Computed properties of Ti4AsSiN2 (P-6m2)

This crystal was derived from Ti4AuSiN2 (P-6m2) by replacing Au by As.

Method
We optimised the atoms and lattice with plane-wave r2SCAN, keeping the symmetry. For comparison we relaxed it with the hybrid HSE06 and PBEsol.

Computing times, on virtual CPUs of a shared AMD EPYC server
Method | k-points | One run
r2SCAN | 14×14×3 | 29 s on 1 CPU
PBEsol | 14×14×3 | 28 s on 1 CPU
r2SCAN+SOC | 14×14×3 | 83 s on 1 CPU
HSE06 | 11×11×3 | 41 s on 4 CPUs
HSE12s+SOC | 11×11×3 | 97 s on 16 CPUs
PBEsol+DMFT (w2dynamics) | 16×16×4 | not given
One run is the wall time to compute the 8-atom cell from scratch, at fixed geometry with those k-points, plus any analysis of its bands, orbitals and charges, which differs between methods. DMFT's k-points and times are for primitive cells, which can have fewer atoms, and one run covers its bands and all the iterations of its loop.

The resistivity is only the part that phonons cause in a perfect, ordered crystal, by the Boltzmann equation with harmonic phonons and no thermal expansion. In tests, half of 74 compounds measured 1.1 to 2 times r2SCAN's value, or 1.2 to 2.1 times PBEsol's, in part from their defects. A quarter measured more, carbides often several times as much, and a few about a third less than was computed. The mean over directions is the inverse of the mean conductivity, and is near a polycrystal's value. HSE06 tends to make a metal's bands too wide and its moments too large, so a GGA is often nearer to measurement. The density of states is a broadened average over interpolated bands, and can be 20% or more from the value at the Fermi level itself.

Properties
Formation energy (eV/atom): r2SCAN gives −1.350, HSE06 gives −1.312, PBEsol gives −1.384
Volume per atom (Å³): r2SCAN gives 12.60, HSE06 gives 12.39, PBEsol gives 12.32
Resistivity from phonons at 300 K (mean over directions), in μΩ cm: r2SCAN gives 28.1, PBEsol gives 24.1
Bulk modulus (GPa): HSE06 gives 198, PBEsol gives 190
Density of states at E_F (states/eV per atom): r2SCAN gives 0.45, HSE06 gives 0.36, PBEsol gives 0.46

It has no band gap in r2SCAN, and the states at the Fermi level are mainly Ti d. It has none in HSE06 or HSE12s+SOC either. Dynamical mean-field theory (PBEsol+DMFT in w2dynamics; U = 4.6 eV and J = 0.57 eV on Ti d; a static U of 2 eV on As p and 6 eV on N p) describes the paramagnet at 600 K. Such results depend on U and J, and some true Mott insulators stay metals. The paramagnet is a Fermi liquid. It has a mass enhancement of 1.2 and no large unscreened d moment.

Stability
At 0 K, r2SCAN finds no imaginary vibration in a supercell of 400 atoms.

Structure
The crystal is hexagonal, P-6m2 (No. 187), with a = 3.092 Å, c = 12.171 Å. Its sites are N 2h (1/3, 2/3, 0.2453); Si 1b (0, 0, 1/2); Ti 2i (2/3, 1/3, 0.3378), 2g (0, 0, 0.1533); As 1e (2/3, 1/3, 0).